Crystal record: MgHgTe2 (Fd-3m)

This crystal was derived from CdHgTe2 (Amm2; itself made from CdTe by substitution) by replacing Cd by Mg, then rearranging the Mg and Hg atoms into a pattern of space group Fd-3m.

We optimised the atoms and lattice with plane-wave r2SCAN in VASP, keeping the symmetry. We then ran PBEsol+D3(BJ) (Quantum ESPRESSO) on the result. For comparison we relaxed it with PBEsol (VASP) and the machine-learned potential PET-MAD-S 1.6.

Computing times, on virtual CPUs of a shared Intel Xeon server
Method | k-points | One run
r2SCAN (VASP) | 5×5×5 | not given
r2SCAN (GPAW) | 5×5×5 | 19 min on 8 CPUs
PBEsol (VASP) | 5×5×5 | not given
PBEsol+D3(BJ) (Quantum ESPRESSO) | 5×5×5 | not given
r2SCAN+D3(BJ) (VASP) | 5×5×5 | not given
PET-MAD-S 1.6 | n/a | under 1 s on 1 CPU
One run is the wall time to compute the 16-atom cell from scratch, at fixed geometry with those k-points, plus any analysis of its bands, orbitals and charges, which differs between methods.

A machine-learned potential finds that this structure, once disturbed, distorts and gains at least 157 meV per atom. The density of states is a broadened average over interpolated bands, and can be 20% or more from the value at the Fermi level itself.

{"space_group": "Fd-3m (No. 227, origin choice 1)", "abc_angstrom": [12.107, 12.107, 12.107], "angles": [90, 90, 90], "sites": [["Mg", "16c", 0.125, 0.125, 0.125], ["Hg", "16d", 0.125, 0.125, 0.625], ["Te", "32e", 0.1291, 0.1291, 0.3709]]}

At 0 K, PET-MAD-S 1.6 finds it unstable against strain. In r2SCAN another ordering, of space group P4/mmm, lies 52 meV/atom lower.

Property | r2SCAN | PBEsol | PET-MAD-S 1.6 | PBEsol+D3(BJ)
Formation energy (eV/atom) | −0.436 | −0.365 | −0.481 | n/a
Volume per atom (Å³) | 27.73 | 26.85 | 27.81 | n/a
Density of states within 0.4 eV of E_F (states/eV per atom) | 0.41 | 0.44 | n/a | 0.47

It has no band gap in r2SCAN, and the states at the Fermi level are mainly Te p.